Crystal record: NiBi2PtO6 (R3)

The starting structure is a calculated one from the Alexandria database (agm004947822).

Method
VASP relaxed the cell in r2SCAN, with PBE PAW potentials (O, Ni, Pt, Bi_d), a 520 eV cutoff, Gaussian smearing of 0.1 eV. That geometry also served for the hybrid HSE06 (VASP). A copy was also relaxed with PBEsol (VASP).

Computing times, on virtual CPUs of a shared Intel Xeon server
Method | k-points | One run
r2SCAN (VASP) | 7×7×7 | not given
PBEsol (VASP) | 7×7×7 | not given
r2SCAN+rVV10 (VASP) | 7×7×7 | not given
HSE06 (VASP) | 6×6×6 | not given
M05-2X (VASP) | 4×4×4 | not given
PBEsol+DMFT (w2dynamics) | 8×8×8 | 11 min on 8 CPUs
One run is the wall time to compute the 10-atom cell from scratch, at fixed geometry with those k-points, plus any analysis of its bands, orbitals and charges, which differs between methods. HSE06 (VASP) takes its exact exchange from every second k-point along each axis. DMFT's k-points and times are for primitive cells, which can have fewer atoms, and one run covers its bands and all the iterations of its loop.

Spin-orbit coupling is left out of the properties listed below, though the crystal holds Bi and Pt. Bulk NiBi2PtO6 was computed with parallel spins. At its relaxed geometry under PBEsol, one antiparallel start ends within 15 meV per magnetic atom, so the true order is left open.

Properties
Property | Method and value
Band gap (eV) | r2SCAN gives 1.31, HSE06 gives 2.44, PBEsol gives 0.39
Formation energy (eV/atom) | r2SCAN gives −1.085, PBEsol gives −0.970
Spin moment per atom (μB) | r2SCAN gives 0.20, HSE06 gives 0.20, PBEsol gives 0.20
Volume per atom (Å³) | r2SCAN gives 12.51, PBEsol gives 12.21

In r2SCAN the conduction edge is mainly Ni d and Pt d. M05-2X typically makes a semiconductor's gap 2.1 eV too wide. The hybrid M05-2X in the program VASP disagrees on the band gap, giving 5.55 eV. Dynamical mean-field theory (PBEsol+DMFT in w2dynamics; U = 8.9 eV and J = 0.93 eV on Ni d; a static U of 8 eV on O p) describes the paramagnet at 600 K. Such results depend on U and J, and a gap is typically 0.6 eV off. The paramagnet is an insulator, whose states are 7% Ni d just below the gap and 8% just above. It has a gap of about 2.0 eV and unscreened d moments of up to 1.8 μB.

Stability
At 0 K, the machine-learned potential MACE-MPA-0 finds no imaginary vibration in a supercell of 80 atoms.

Structure
The crystal is trigonal (R3). Its primitive cell in POSCAR format:
NiBi2PtO6
1.0
2.8244 1.6307 4.5274
-2.8244 1.6307 4.5274
0 -3.2613 4.5274
O Ni Pt Bi
6 1 1 2
Direct
0.8882 0.0495 0.4355
0.4355 0.8882 0.0495
0.0495 0.4355 0.8882
0.3895 0.9323 0.5523
0.5523 0.3895 0.9323
0.9323 0.5523 0.3895
0.2255 0.2255 0.2255
0.7186 0.7186 0.7186
0.9982 0.9982 0.9982
0.4935 0.4935 0.4935